Crystal record: Nb8CN4 (P4/mmm)

The starting structure is that of Nb8N5 (P4/mmm), with 1/5 of the N replaced by C in one ordered arrangement.

Our DFT code relaxed the cell in r2SCAN, with our DFT code's soft PAW datasets, plane waves to 500 eV, Gaussian smearing of 0.1 eV. A copy was also relaxed with PBEsol (our DFT code), the machine-learned potential PET-MAD-S 1.6 and the hybrid HSE06 (our DFT code).

Computing times, on virtual CPUs of a shared AMD EPYC server
Method | k-points | One run
r2SCAN (our DFT code) | 8×8×4 | 61 s on 1 CPU
r2SCAN (VASP) | 8×8×4 | not given
PBEsol (our DFT code) | 8×8×4 | 50 s on 1 CPU
MVS (VASP) | 8×8×4 | not given
r2SCAN (our DFT code, second run) | 8×8×4 | 90 s on 1 CPU
HSE06 (our DFT code) | 8×8×4 | 84 s on 8 CPUs
PET-MAD-S 1.6 | n/a | under 1 s on 1 CPU
One run is the wall time to compute the 13-atom cell from scratch, at fixed geometry with those k-points, plus any analysis of its bands, orbitals and charges, which differs between methods.

The formation energy's elemental references include diamond-cubic C. HSE06 tends to make a metal's bands too wide and its moments too large, so a GGA is often nearer to measurement. The density of states is a broadened average over interpolated bands, and can be 20% or more from the value at the Fermi level itself.

The crystal is tetragonal (P4/mmm). Its primitive cell in extended XYZ format, in Å:
13
Lattice="4.3603 0 0 0 4.3603 0 0 0 8.7914" pbc="T T T"
C 0 0 0
N 0 2.18 2.204
N 2.18 0 6.587
N 2.18 0 2.204
N 0 2.18 6.587
Nb 2.18 2.18 2.239
Nb 0 0 6.676
Nb 0 0 2.115
Nb 2.18 2.18 6.552
Nb 0 2.18 4.396
Nb 2.18 0 0
Nb 0 2.18 0
Nb 2.18 0 4.396

Property | r2SCAN | PBEsol | PET-MAD-S 1.6 | HSE06
Formation energy (eV/atom) | −0.921 | −0.940 | −0.969 | −0.908
Bulk modulus (GPa) | n/a | 278 | 237 | 284
Density of states within 0.4 eV of E_F (states/eV per atom) | 0.55 | 0.58 | n/a | 0.42
Shear modulus (GPa) | n/a | 132 | 86 | 142

At 0 K, PBEsol finds no imaginary vibration at the zone centre.